Relaxed structures: Cr3Si

In Cr3Si, one Cr atom in 24 (next to 4 Cr and 4 Si) was replaced by Ni or Mo. All runs used one cell of 32 atoms, in which the atoms and the lattice relaxed.

Ni substituting for Cr (next to 4 Cr and 4 Si) in Cr3Si (Fm-3m), 1 in 24, spin-polarized, relaxed in PBEsol (VASP) (doubtful):
{"group": "F-43m", "cell": {"a": 11.279}, "sites": [["Cr", "4a", 0, 0, 0], ["Cr", "4b", 0, 0, 0.5], ["Cr", "4c", 0.25, 0.25, 0.25], ["Cr", "16e", 0.1206, 0.1206, 0.8794], ["Cr", "16e", 0.124, 0.124, 0.376], ["Cr", "24f", 0, 0, 0.2512], ["Cr", "24g", 0.0014, 0.25, 0.75], ["Ni", "4d", 0.25, 0.25, 0.75], ["Si", "16e", 0.1264, 0.1264, 0.1264], ["Si", "16e", 0.1266, 0.1266, 0.6266]]}

Mo substituting for Cr (next to 4 Cr and 4 Si) in Cr3Si (Fm-3m), 1 in 24, spin-polarized, relaxed in PBEsol (VASP):
{"group": "F-43m", "cell": {"a": 11.332}, "sites": [["Cr", "4a", 0, 0, 0], ["Cr", "4b", 0, 0, 0.5], ["Cr", "4c", 0.25, 0.25, 0.25], ["Cr", "16e", 0.1212, 0.1212, 0.8788], ["Cr", "16e", 0.1249, 0.1249, 0.3751], ["Cr", "24f", 0, 0, 0.249], ["Cr", "24g", 0.001, 0.25, 0.25], ["Mo", "4d", 0.25, 0.25, 0.75], ["Si", "16e", 0.1221, 0.1221, 0.6221], ["Si", "16e", 0.1253, 0.1253, 0.1253]]}
